Relaxed structures: Mg2BiN

One point defect at a time was put into Mg2BiN: Mg-on-Bi antisite; Bi interstitial. The perfect cell has 28 atoms. Its lattice was held, and the atoms relaxed.

Mg2BiN (R-3m), relaxed in PBEsol (VASP):
{"group": "R-3m", "cell": {"a": 3.296, "c": 22.223}, "sites": [["Bi", "3a", 0, 0, 0], ["Mg", "6c", 0, 0, 0.2119], ["N", "3b", 0, 0, 0.5]]}

A neutral Mg-on-Bi antisite in Mg2BiN (R-3m), 28-atom cell, relaxed in r2SCAN (VASP):
{"group": "R-3", "cell": {"a": 8.744, "c": 22.219}, "sites": [["Bi", "18f", 0.0546, 0.2513, 0.6667], ["Mg", "3a", 0, 0, 0], ["Mg", "6c", 0, 0, 0.2118], ["Mg", "18f", 0.0461, 0.2367, 0.4542], ["Mg", "18f", 0.0477, 0.2416, 0.8778], ["N", "3b", 0, 0, 0.5], ["N", "18f", 0.0485, 0.2375, 0.1664]]}

A neutral Mg-on-Bi antisite in Mg2BiN (R-3m), 28-atom cell, relaxed in PBEsol (VASP):
{"group": "R-3", "cell": {"a": 8.721, "c": 22.223}, "sites": [["Bi", "18f", 0.054, 0.8051, 0.6668], ["Mg", "3a", 0, 0, 0], ["Mg", "6c", 0, 0, 0.212], ["Mg", "18f", 0.0465, 0.8097, 0.4539], ["Mg", "18f", 0.0479, 0.806, 0.8782], ["N", "3b", 0, 0, 0.5], ["N", "18f", 0.0485, 0.811, 0.1661]]}

A neutral Bi interstitial in Mg2BiN (R-3m), 28-atom cell, relaxed in r2SCAN (VASP):
29
Lattice="-8.2619 2.862 0 6.6095 5.724 0 3.3047 -3.816 -7.4062" pbc="T T T"
Bi 6.88 2.521 -7.287
Bi 0.017 1.661 -7.222
Bi 4.199 -1.801 -6.789
Mg -1.624 2.866 -4.768
Mg 1.707 2.867 -4.832
Mg 5.005 2.901 -4.827
Mg 8.253 2.945 -4.784
Mg 0.035 0.039 -4.714
Mg 3.33 0.056 -4.714
Mg -3.153 0.012 -4.559
N 0.024 3.848 -3.863
N 1.686 0.996 -3.753
N 5.007 0.986 -3.786
N 3.373 3.836 -3.844
N 6.652 3.853 -3.768
N -4.941 1.008 -3.693
N -1.593 0.996 -3.675
Mg 1.581 4.831 -2.974
Mg 3.363 1.927 -2.824
Mg 0.055 1.977 -2.772
Mg -1.604 4.804 -2.825
Mg 5.051 4.761 -2.753
Mg 1.688 -0.918 -2.711
Mg -3.276 1.978 -2.706
Bi 2.508 3.789 -0.748
Bi -1.573 3.181 -0.319
Bi -1.834 8.054 -0.247
Bi -5.073 2.933 -0.116
Bi 0.206 5.729 -0.018
